Relaxed structures: VTeSe

The amount of Ta in a sheet of VTeSe was varied, by putting it in place of one V atom in cells of 36, 21 and 12 atoms. In each cell the atoms and the in-plane lattice relaxed.

A sheet of VTeSe, spin-polarized, relaxed in LDA (VASP):
3
Lattice="3.3754 0 0 -1.6877 2.9232 0 0 0 16.3319" pbc="T T F"
Se 0 1.949 6.529
V 0 0 7.991
Te 0 1.949 9.819

Ta substituting for V in a sheet of VTeSe, 8.33% Ta, spin-polarized, relaxed in LDA (VASP):
36
Lattice="0 11.7394 0 -10.1666 -5.8697 0 0 0 16.3319" pbc="T T F"
Se -6.786 -3.918 6.545
Se -8.471 -0.96 6.534
Se -5.1 -0.986 6.534
Se -1.772 -1.023 6.474
Se -6.762 1.946 6.534
Se -3.381 1.952 6.545
Se 0 2.046 6.474
Se -8.395 4.847 6.474
Se -5.066 4.884 6.534
Se -1.696 4.91 6.534
Se -3.404 7.816 6.534
Se 0 7.836 6.545
Ta 0 0 7.947
V -8.474 -2.909 7.995
V -5.096 -2.942 7.995
V -6.778 0 7.994
V -3.41 -0.014 7.995
V -8.449 2.923 7.995
V -5.071 2.928 7.995
V -1.693 2.961 7.995
V -6.756 5.855 7.995
V -3.389 5.87 7.994
V 0 5.884 7.995
V -1.718 8.793 7.995
Te -6.785 -3.917 9.814
Te -8.47 -0.963 9.821
Te -5.097 -0.984 9.821
Te -1.743 -1.007 9.846
Te -6.765 1.947 9.821
Te -3.382 1.953 9.814
Te 0 2.013 9.846
Te -8.423 4.863 9.846
Te -5.069 4.885 9.821
Te -1.696 4.907 9.821
Te -3.401 7.817 9.821
Te 0 7.834 9.814

Ta substituting for V in a sheet of VTeSe, 14.3% Ta, spin-polarized, relaxed in LDA (VASP):
21
Lattice="-8.4957 2.943 0 1.6991 -8.829 0 0 0 16.3319" pbc="T T F"
Se -1.676 -6.87 6.545
Se -3.413 -3.942 6.545
Se -0.009 -3.903 6.545
Se -6.797 -3.835 6.481
Se -5.097 -0.981 6.534
Se -1.776 -1.026 6.481
Se -6.719 1.918 6.481
Ta 0 0 7.947
V -3.37 -5.906 7.998
V 0.004 -5.852 7.998
V -1.731 -2.957 7.998
V -5.098 -2.929 7.999
V -6.784 -0.007 7.999
V -3.41 -0.007 7.999
Te -1.679 -6.867 9.817
Te -6.797 -3.869 9.846
Te -3.408 -3.941 9.817
Te -0.01 -3.907 9.817
Te -5.097 -0.981 9.822
Te -1.747 -1.009 9.846
Te -6.748 1.935 9.846

Ta substituting for V in a sheet of VTeSe, 25% Ta, spin-polarized, relaxed in LDA (VASP):
12
Lattice="6.8277 0 0 -3.4138 5.913 0 0 0 16.3319" pbc="T T F"
Se 0 2.04 6.481
Se -1.647 4.893 6.481
Se 1.647 4.893 6.481
Se 3.414 1.971 6.569
Ta 0 0 7.953
V -1.698 2.962 8.006
V 1.698 2.962 8.006
V 0 5.902 8.006
Te 3.414 1.971 9.811
Te 0 2.008 9.852
Te -1.675 4.909 9.852
Te 1.675 4.909 9.852
